Trigonal BaYZn2Ga2 from first principles

BaYZn2Ga2 was built from SrYZn2Ga2 (P-3m1) by replacing Sr by Ba.

Method
VASP relaxed the cell in r2SCAN, with PBE PAW potentials (Zn, Ga_d, Y_sv, Ba_sv_GW), a 520 eV cutoff, Gaussian smearing of 0.1 eV. That geometry also served for LDA (GPAW). A copy was also relaxed with PBEsol (VASP) and the machine-learned potential SevenNet-l3i5.

Computing times, on virtual CPUs of a shared AMD EPYC server
Method | k-points | One run
r2SCAN (VASP) | 10×10×5 | not given
r2SCAN (GPAW) | 10×10×5 | 5.8 min on 8 CPUs
PBEsol (VASP) | 10×10×5 | not given
LDA (GPAW) | 10×10×5 | 6.8 min on 2 CPUs
MS1 (VASP) | 10×10×5 | not given
SevenNet-l3i5 | n/a | under 1 s on 1 CPU
One run is the wall time to compute the 6-atom cell from scratch, at fixed geometry with those k-points, plus any analysis of its bands, orbitals and charges, which differs between methods.

The density of states is a broadened average over interpolated bands, and can be 20% or more from the value at the Fermi level itself.

Structure
data_BaYZn2Ga2
_symmetry_space_group_name_H-M 'P-3m1'
_symmetry_Int_Tables_number 164
_cell_length_a 4.504
_cell_length_b 4.504
_cell_length_c 8.139
_cell_angle_alpha 90
_cell_angle_beta 90
_cell_angle_gamma 120
loop_
_atom_site_label
_atom_site_fract_x
_atom_site_fract_y
_atom_site_fract_z
Zn1 0.3333 0.6667 0.3145
Ga1 0.6667 0.3333 0.3057
Ba1 0 0 0
Y1 0 0 0.5

Properties
Property | r2SCAN | PBEsol | SevenNet-l3i5 | LDA
Formation energy (eV/atom) | −0.564 | −0.507 | −0.499 | n/a
Volume per atom (Å³) | 23.84 | 23.05 | 24.68 | n/a
Bulk modulus (GPa) | n/a | n/a | 44 | n/a
Density of states at E_F (states/eV per atom) | 0.39 | 0.46 | n/a | 0.48

It has no band gap in r2SCAN.

Stability
At 0 K, SevenNet-l3i5 finds no imaginary vibration in a supercell of 48 atoms.